Computed properties of Nb4Pd5Pt (Amm2)

Nb4Pd5Pt was derived from V2Pt3 (I4/mmm) by replacing V by Nb, then replacing 83.3% of the Pt by Pd in an ordered pattern.

Method
The geometry is from r2SCAN (VASP, 450 eV cutoff) under symmetry constraints. Values from PBEsol (VASP) and the machine-learned potential SevenNet-0 follow a separate relaxation.

Computing times, on virtual CPUs of a shared Intel Xeon server
Method | k-points | One run
r2SCAN (VASP) | 8×8×8 | 3.6 min on 8 CPUs
PBEsol (VASP) | 8×8×8 | 2.7 min on 4 CPUs
SevenNet-0 | n/a | under 1 s on 1 CPU
One run is the wall time to compute the 10-atom cell from scratch, at fixed geometry with those k-points, plus any analysis of its bands, orbitals and charges, which differs between methods.

The density of states is a broadened average over interpolated bands, and can be 20% or more from the value at the Fermi level itself.

Properties
Property | Method and value
Formation energy (eV/atom) | r2SCAN gives −0.380, PBEsol gives −0.386, SevenNet-0 gives −0.318
Volume per atom (Å³) | r2SCAN gives 15.94, PBEsol gives 15.54, SevenNet-0 gives 16.48
Bulk modulus (GPa) | SevenNet-0 gives 185
Density of states within 0.4 eV of E_F (states/eV per atom) | r2SCAN gives 0.70, PBEsol gives 0.72

It has no band gap in r2SCAN, and the states at the Fermi level are mainly Nb d and Pd d.

Stability
At 0 K, SevenNet-0 finds no imaginary vibration in a supercell of 40 atoms. Its r2SCAN energy of mixing from Nb2Pt3 and Nb2Pd3 in the I4/mmm structure is +9 meV/atom.

Structure
The crystal is orthorhombic (Amm2). Its primitive cell in fractional coordinates:
a, b, c = 3.99, 3.988, 10.21 Å; α, β, γ = 101.26°, 90°, 90°
Nb 0 0.398 0.796
Nb 0.5 0.898 0.7961
Nb 0.5 0.1019 0.2038
Nb 0 0.6014 0.2028
Pd 0 0 0
Pd 0.5 0.4998 0.9996
Pd 0 0.1992 0.3984
Pd 0.5 0.699 0.3979
Pd 0.5 0.2997 0.5994
Pt 0 0.8031 0.6061